Crystal record: CrClBr2 (C2/m)

The starting structure is a calculated one from the Open Quantum Materials Database.

Structure relaxed by r2SCAN+rVV10 in the program VASP. Also run on that structure: the hybrid HSE06 (Quantum ESPRESSO) and LAK (VASP). Relaxed separately: rev-vdW-DF2 (VASP).

Computing times, on virtual CPUs of a shared AMD EPYC server
Method | k-points | One run
r2SCAN+rVV10 (VASP) | 5×5×4 | not given
rev-vdW-DF2 (VASP) | 5×5×4 | not given
LAK (VASP) | 5×5×4 | not given
r2SCAN+rVV10+SOC (VASP) | 5×5×4 | not given
HLE17 (VASP) | 5×5×4 | not given
HSE06 (Quantum ESPRESSO) | 3×3×2 | 19 min on 16 CPUs
PBEsol+DMFT (w2dynamics) | 6×6×6 | not given
One run is the wall time to compute the 8-atom cell from scratch, at fixed geometry with those k-points, plus any analysis of its bands, orbitals and charges, which differs between methods. DMFT's k-points and times are for primitive cells, which can have fewer atoms, and one run covers its bands and all the iterations of its loop.

The HSE06 k-mesh misses a band edge, which was reached by a step of 0.18 eV along the r2SCAN+rVV10 bands. The formation energy's elemental references include the Br2 molecule. The spins were started parallel, and another order may lie lower.

The crystal is monoclinic (C2/m). Its primitive cell in extended XYZ format, in Å:
8
Lattice="3.1424 -5.3066 0.0232 3.1424 5.3066 0.0232 -2.0577 0 6.0581" pbc="T T T"
Cl 0.864 0 1.348
Cl 3.363 0 4.757
Cr 3.142 -3.576 0.023
Cr 3.142 3.576 0.023
Br 0.001 1.85 4.644
Br 4.226 -1.85 1.46
Br 4.226 1.85 1.46
Br 0.001 -1.85 4.644

Cr has 4 Br at 2.49 to 2.50 and 2 Cl at 2.36 Å.

Property | r2SCAN+rVV10 | HSE06 | rev-vdW-DF2 | LAK
Band gap (eV) | 1.94 | 2.95 | 1.33 | 2.17
Formation energy (eV/atom) | −1.377 | n/a | −1.107 | n/a
Spin moment per atom (μB) | 0.75 | 0.75 | 0.75 | 0.75
Volume per atom (Å³) | 25.32 | n/a | 25.18 | n/a
Harmonic-mean electron mass (m_e) | n/a | n/a | 1.663 | n/a
Harmonic-mean hole mass (m_e) | n/a | n/a | 3.35 | n/a

In r2SCAN+rVV10 the valence edge is mainly Br p and Cr d; the conduction edge is mainly Cr d. HLE17 in the program VASP disagrees on the harmonic-mean hole mass, giving 2.07 m_e. Dynamical mean-field theory (PBEsol+DMFT in w2dynamics; U = 5.7 eV and J = 0.7 eV on Cr d; a static U of 3 eV on Br p and 4 eV on Cl p) describes the paramagnet at 600 K. Such results depend on U and J, and a gap is typically 0.6 eV off. The paramagnet is an insulator, whose states are 53% Cr d just below the gap and 62% just above. It has a gap of about 1.8 eV and unscreened d moments of up to 3.1 μB.